Computed properties of Pd2AuAgZn2 (P-6m2)

This crystal was built from Li2AuAgZn2 (P-6m2; itself made from LiAuSn by substitution) by replacing Li by Pd.

Method
Structure relaxed by PBE in the program VASP. Relaxed separately: the machine-learned potential SevenNet-l3i5.

Computing times, on virtual CPUs of a shared server
Method | k-points | One run
PBE (VASP) | 10×10×8 | 2.5 min on 1 CPU
rSCAN (VASP) | 10×10×8 | 3.8 min on 4 CPUs
SevenNet-l3i5 | n/a | under 1 s on 1 CPU
One run is the wall time to compute the 6-atom cell from scratch, at fixed geometry with those k-points, plus any analysis of its bands, orbitals and charges, which differs between methods.

A machine-learned potential finds that this structure, once disturbed, distorts and gains at least 48 meV per atom. The density of states is a broadened average over interpolated bands, and can be 20% or more from the value at the Fermi level itself.

Properties
Property | Method and value
Formation energy (eV/atom) | PBE gives −0.267, SevenNet-l3i5 gives −0.298
Volume per atom (Å³) | PBE gives 15.88, SevenNet-l3i5 gives 15.90
Density of states at E_F (states/eV per atom) | PBE gives 0.28

It has no band gap in PBE.

Stability
At 0 K, SevenNet-l3i5 finds it unstable against strain.

Structure
The crystal is hexagonal (P-6m2). Its primitive cell in extended XYZ format, in Å:
6
Lattice="4.4179 0 0 -2.209 3.826 0 0 0 5.6371" pbc="T T T"
Pd 2.209 1.275 4.235
Pd 2.209 1.275 1.402
Zn 0 2.551 0
Zn 0 0 2.819
Ag 0 0 0
Au 0 2.551 2.819